Computed properties of MnCoTe2 (P-4m2)

The starting structure is a calculated one from the Alexandria database (agm005770270).

Method
Our DFT code relaxed the cell in rVV10, with our DFT code's soft PAW datasets, plane waves to 420 eV, Gaussian smearing of 0.1 eV. That geometry also served for r2SCAN+rVV10 (VASP) and TM (VASP).

Computing times, on virtual CPUs of a shared AMD EPYC server
Method | k-points | One run
rVV10 (our DFT code) | 9×9×6 | 59 s on 1 CPU
r2SCAN+rVV10 (VASP) | 9×9×6 | not given
TM (VASP) | 9×9×6 | not given
HSE06 (VASP) | 8×8×6 | not given
PBEsol+DMFT (w2dynamics) | 10×10×6 | not given
One run is the wall time to compute the 4-atom cell from scratch, at fixed geometry with those k-points, plus any analysis of its bands, orbitals and charges, which differs between methods. HSE06 (VASP) takes its exact exchange from every second k-point along each axis. DMFT's k-points and times are for primitive cells, which can have fewer atoms, and one run covers its bands and all the iterations of its loop.

The Fermi velocity is from interpolated bands, which at times puts it 10 to 20% too low. TM is Tao and Mo's meta-GGA, which comes from an expansion of the density matrix. The density of states is a broadened average over interpolated bands, and can be 20% or more from the value at the Fermi level itself. Bulk MnCoTe2 was computed with parallel spins. At its relaxed geometry under rVV10, the lower of two antiparallel starts ends within 15 meV per magnetic atom, so the true order is left open. The geometry comes from the rVV10 functional, which tends to make lattice constants too large, by up to about 3%.

Structure
The crystal is tetragonal (P-4m2). Its primitive cell in fractional coordinates:
a, b, c = 3.864, 3.864, 6.317 Å; α, β, γ = 90°, 90°, 90°
Mn 0.5 0.5 0
Co 0 0 0
Te 0 0.5 0.2728
Te 0.5 0 0.7272

Stability
At 0 K, rVV10 finds no imaginary vibration at the zone centre.

Properties
Spin moment per atom (μB): r2SCAN+rVV10 gives 1.39, TM gives 1.17
Density of states at E_F (states/eV per atom): r2SCAN+rVV10 gives 0.70, TM gives 0.98
Mean Fermi velocity (10⁵ m/s): r2SCAN+rVV10 gives 3.5, TM gives 2.9

OFR2 in the program VASP has no result, as it failed a test of convergence. The hybrid HSE06 in our DFT code has no result, as its electronic state failed the program's own checks. Dynamical mean-field theory (PBEsol+DMFT in w2dynamics; U = 7.3 eV and J = 0.88 eV on Co d; U = 6 eV and J = 0.76 eV on Mn d; a static U of 2 eV on Te p) describes the paramagnet at 600 K. Such results depend on U and J, and some true Mott insulators stay metals. The paramagnet is a bad metal, in which d electrons of Mn scatter too strongly to form quasiparticles, so it has no mass enhancement. It has unscreened d moments of up to 3.2 μB.